Relaxed structures: Ba2CaOsO6

One point defect at a time was put into Ba2CaOsO6: Ba vacancy; Ca-on-Ba antisite. The perfect cell has 30 atoms. Its lattice was held, and the atoms relaxed.

Ba2CaOsO6 (Fm-3m), relaxed in LDA (VASP):
{"group": "Fm-3m", "cell": {"a": 8.236}, "sites": [["Ba", "8c", 0.25, 0.25, 0.25], ["Ca", "4b", 0, 0, 0.5], ["O", "24e", 0, 0, 0.2319], ["Os", "4a", 0, 0, 0]]}

A neutral Ba vacancy in Ba2CaOsO6 (Fm-3m), 30-atom cell, relaxed in LDA (VASP):
{"group": "I-4m2", "cell": {"a": 5.824, "c": 24.709}, "sites": [["Ba", "2c", 0, 0.5, 0.25], ["Ba", "4f", 0, 0.5, 0.0834], ["Ba", "4f", 0, 0.5, 0.5874], ["Ca", "2b", 0, 0, 0.5], ["Ca", "4e", 0, 0, 0.1699], ["O", "4e", 0, 0, 0.0772], ["O", "4e", 0, 0, 0.2598], ["O", "4e", 0, 0, 0.4116], ["O", "8g", 0.2302, 0.2302, 0], ["O", "16j", 0.2237, 0.2352, 0.3374], ["Os", "2a", 0, 0, 0], ["Os", "4e", 0, 0, 0.3343]]}

A neutral Ca-on-Ba antisite in Ba2CaOsO6 (Fm-3m), 30-atom cell, relaxed in LDA (VASP):
30
Lattice="0 -4.1181 -4.1181 0 -4.1181 4.1181 -12.3544 0 4.1181" pbc="T T T"
Os -0.014 -4.117 -4.083
O -0.029 -4.207 -2.176
O -4.135 -3.762 -1.906
O -4.535 -5.927 -0.408
O -10.45 -4.273 0.047
O -2.267 -4.322 -0.029
Ca -8.222 -4.152 0.022
Os -4.171 -4.068 -0.021
Ca -0.019 -4.129 0.028
O -0.167 -1.91 -0.041
O -6.05 -3.732 0.118
O -3.957 -2.173 0.261
Ca -6.228 -2.034 1.797
O -4.121 -4.374 1.87
Ba -10.363 -6.209 2.068
Ba -6.18 -6.139 2.075
Ba -2.038 -6.147 2.112
Ba -10.283 -2.091 2.078
Ba -2.086 -2.034 2.08
O 0 -4.041 2.239
O -8.061 -3.787 2.268
O -8.401 -6.036 3.833
O -10.129 -4.008 4.117
Ca -4.16 -4.043 4.097
O -1.93 -3.941 4.135
O -12.211 -6.335 4.236
Os -8.214 -4.155 4.154
O -6.32 -4.415 4.266
O -8.12 -2.274 4.467
O -8.206 -4.513 6.054
